Computed properties of WMoRuRh (P4mm)

WMoRuRh was derived from WMoRh2 (P4/mmm) by making a 1 + 1 superlattice of Rh and Ru (001) planes.

VASP relaxed the cell in r2SCAN, with PBE PAW potentials (Mo_sv, Ru_pv, Rh_pv, W_sv), a 450 eV cutoff, Gaussian smearing of 0.1 eV. That geometry also served for RPA@r2SCAN (VASP) and WC (GPAW). A copy was also relaxed with the machine-learned potential PET-OMat-S.

Computing times, on virtual CPUs of a shared Intel Xeon server
Method | k-points | One run
r2SCAN (VASP) | 13×13×5 | not given
r2SCAN (GPAW) | 13×13×5 | 2.8 min on 4 CPUs
WC (GPAW) | 13×13×5 | 80 s on 2 CPUs
TM (VASP) | 13×13×5 | not given
rSCAN (GPAW) | 13×13×5 | 3.6 min on 2 CPUs
RPA@r2SCAN (VASP) | n/a | not given
PET-OMat-S | n/a | under 1 s on 1 CPU
One run is the wall time to compute the 4-atom cell from scratch, at fixed geometry with those k-points, plus any analysis of its bands, orbitals and charges, which differs between methods. The RPA's time for a cell covers about twenty starts of its program, on the primitive cell and several k-meshes, which count as one run.

The RPA's numerical error is about 5 meV per atom in a crystal with a clear gap and 15 in one without, or at times three times that, so it doesn't resolve smaller differences. The density of states is a broadened average over interpolated bands, and can be 20% or more from the value at the Fermi level itself.

The crystal is tetragonal (P4mm). Its primitive cell in POSCAR format:
WMoRuRh
1.0
2.7586 0 0
0 2.7586 0
0 0 7.7118
Mo Ru Rh W
1 1 1 1
Direct
0 0 0.4957
0.5 0.5 0.2506
0.5 0.5 0.7507
0 0 0.003

Property | Method and value
Formation energy (eV/atom) | r2SCAN gives −0.053, RPA@r2SCAN gives −0.040, PET-OMat-S gives −0.064
Volume per atom (Å³) | r2SCAN gives 14.67, PET-OMat-S gives 14.89
Bulk modulus (GPa) | PET-OMat-S gives 269
Density of states within 0.4 eV of E_F (states/eV per atom) | r2SCAN gives 0.72, WC gives 0.78

It has no band gap in r2SCAN.

At 0 K, PET-OMat-S finds no imaginary vibration in a supercell of 64 atoms.